Relaxed structures: In5AlP2As4

In In5AlP2As4, one As atom in 8 (site 2 of 4) was replaced by Si or Te. All runs used one cell of 24 atoms, in which the atoms and the lattice relaxed.

In5AlP2As4 (Pm), relaxed in r2SCAN (VASP):
{"group": "Pm", "cell": {"a": 7.313, "b": 4.211, "c": 10.333, "beta": 90.01}, "sites": [["Al", "1b", 0.1616, 0.5, 0.9195], ["As", "1a", 0.6666, 0, 0.6662], ["As", "1b", 0.1654, 0.5, 0.6816], ["As", "1b", 0.4832, 0.5, 0.9995], ["As", "1b", 0.8363, 0.5, 0.3262], ["In", "1a", 0.0098, 0, 0.2387], ["In", "1a", 0.3285, 0, 0.5855], ["In", "1a", 0.6726, 0, 0.9205], ["In", "1b", 0.4914, 0.5, 0.2546], ["In", "1b", 0.8376, 0.5, 0.5806], ["P", "1a", 0.0167, 0, 0.9893], ["P", "1a", 0.3302, 0, 0.3379]]}

Si substituting for As (site 2 of 4) in In5AlP2As4 (Pm), 1 in 8, relaxed in r2SCAN (VASP):
24
Lattice="0 -8.3239 0 7.3292 -4.162 0.0215 0.0304 4.162 10.4039" pbc="T T T"
As 3.792 -10.415 0.025
As 3.792 -6.232 0.025
In 7.248 -8.324 2.476
In 7.262 -4.162 2.494
In 3.74 -6.248 2.656
In 3.74 -2.076 2.656
As 1.214 -6.232 3.399
As 1.214 -2.092 3.399
P 4.936 -8.324 3.545
P 4.928 -4.162 3.549
In 1.208 -6.303 6.019
In 1.208 -2.021 6.019
In 4.881 -8.324 6.098
In 4.936 -4.162 6.113
As 2.45 -4.162 6.947
Si 2.48 0 6.975
As 6.146 -6.258 7.114
As 6.146 -2.066 7.114
In 2.42 0 9.527
Al 6.17 -6.238 9.587
In 2.435 -4.162 9.589
Al 6.17 -2.086 9.587
P 7.241 -4.162 10.319
P 7.244 0 10.318

Si substituting for As (site 2 of 4) in In5AlP2As4 (Pm), 1 in 8, relaxed in PBE (VASP):
24
Lattice="0 -8.4121 0 7.4091 -4.206 0.0217 0.0308 4.206 10.5113" pbc="T T T"
As 3.834 -10.529 0.024
As 3.834 -6.295 0.024
In 7.322 -8.412 2.499
In 7.339 -4.206 2.517
In 3.786 -6.313 2.685
In 3.786 -2.1 2.685
As 1.227 -6.297 3.433
As 1.227 -2.115 3.433
P 4.988 -8.412 3.582
P 4.984 -4.206 3.586
In 1.223 -6.372 6.083
In 1.223 -2.04 6.083
In 4.929 -8.412 6.159
In 4.994 -4.206 6.177
As 2.478 -4.206 7.018
Si 2.507 0 7.045
As 6.214 -6.328 7.191
As 6.214 -2.084 7.191
In 2.441 0 9.619
Al 6.24 -6.304 9.69
In 2.46 -4.206 9.69
Al 6.24 -2.108 9.69
P 7.317 -4.206 10.423
P 7.32 0 10.424

Te substituting for As (site 2 of 4) in In5AlP2As4 (Pm), 1 in 8, relaxed in r2SCAN (VASP):
24
Lattice="0 -8.4965 0 7.4152 -4.2483 -0.0056 -0.0079 4.2483 10.4299" pbc="T T T"
As 3.857 -10.581 0.003
As 3.857 -6.412 0.003
In 7.322 -8.497 2.462
In 7.32 -4.248 2.48
In 3.787 -6.373 2.658
In 3.787 -2.123 2.658
As 1.219 -6.371 3.337
As 1.219 -2.125 3.337
P 4.977 -8.497 3.509
P 4.969 -4.248 3.502
In 5.152 -8.497 6.05
In 1.105 -6.214 5.954
In 1.105 -2.283 5.954
In 4.963 -4.248 6.058
As 2.492 -4.248 6.972
Te 2.465 0 6.979
As 6.179 -6.34 7.123
As 6.179 -2.156 7.123
Al 6.213 -6.386 9.607
In 2.389 -4.248 9.627
Al 6.213 -2.11 9.607
In 2.42 0 9.884
P 7.25 -4.248 10.309
P 7.271 0 10.317

Te substituting for As (site 2 of 4) in In5AlP2As4 (Pm), 1 in 8, relaxed in PBE (VASP):
24
Lattice="0 -8.5909 0 7.494 -4.2954 -0.006 -0.0084 4.2954 10.5425" pbc="T T T"
As 3.896 -10.698 0.003
As 3.896 -6.484 0.003
In 7.398 -8.591 2.488
In 7.395 -4.295 2.507
In 3.83 -6.443 2.689
In 3.83 -2.148 2.689
As 1.231 -6.442 3.373
As 1.231 -2.149 3.373
P 5.028 -8.591 3.543
P 5.021 -4.295 3.536
In 1.118 -6.281 6.02
In 1.118 -2.309 6.02
In 5.208 -8.591 6.112
In 5.018 -4.295 6.116
As 2.522 -4.295 7.049
Te 2.49 0 7.049
As 6.244 -6.41 7.203
As 6.244 -2.181 7.203
Al 6.283 -6.46 9.716
In 2.406 -4.295 9.733
Al 6.283 -2.131 9.716
In 2.444 0 9.979
P 7.328 -4.295 10.42
P 7.345 0 10.431
